Relaxed structures: KO3Cl

Films of KO3Cl with (010) faces were cut to different thicknesses. Each has the bulk's composition, and bare surfaces. The in-plane lattice was held at the bulk's, and all atoms relaxed.

KO3Cl (P21/m), relaxed in PBEsol+D3(BJ) (SIESTA):
{"group": "P2_1/m", "cell": {"a": 4.589, "b": 5.485, "c": 6.668, "beta": 107.81}, "sites": [["Cl", "2e", 0.0498, 0.75, 0.1693], ["K", "2e", 0.3463, 0.75, 0.7113], ["O", "2e", 0.2979, 0.25, 0.8788], ["O", "4f", 0.1687, 0.5263, 0.3062]]}

The (010) surface of KO3Cl (P21/m), 8.4 Å film, relaxed in PBEsol+D3(BJ) (SIESTA):
15
Lattice="4.5872 0.0841 0 -2.1564 6.3114 0 0 0 21.0017" pbc="T T F"
O -0.239 2.194 6.548
Cl -0.17 1.159 7.648
O 3.009 0.684 7.866
K 0.128 4.474 7.891
O 0.187 1.899 8.955
O 2.382 4.407 9.276
K 2.445 1.802 10.501
Cl 2.637 5.288 10.501
O -0.456 5.508 10.501
O 2.382 4.407 11.726
O 0.187 1.899 12.047
O 3.009 0.684 13.136
K 0.128 4.474 13.111
Cl -0.17 1.159 13.354
O -0.239 2.194 14.454

The (010) surface of KO3Cl (P21/m), 11.2 Å film, relaxed in PBEsol+D3(BJ) (SIESTA):
20
Lattice="4.5872 0.0841 0 -2.1564 6.3114 0 0 0 23.8003" pbc="T T F"
O -0.292 2.268 6.572
Cl -0.228 1.217 7.655
O 2.946 0.751 7.87
K 0.098 4.531 7.946
O 0.137 1.935 8.973
O 2.363 4.464 9.297
K 2.391 1.865 10.477
Cl 2.579 5.328 10.548
O -0.516 5.564 10.586
O 2.291 4.44 11.749
O 0.14 1.956 12.051
O 2.947 0.831 13.214
Cl -0.149 1.067 13.253
K 0.04 4.53 13.323
O 0.068 1.932 14.503
O 2.294 4.46 14.827
K 2.333 1.864 15.854
O -0.515 5.645 15.93
Cl 2.659 5.179 16.145
O 2.723 4.127 17.228
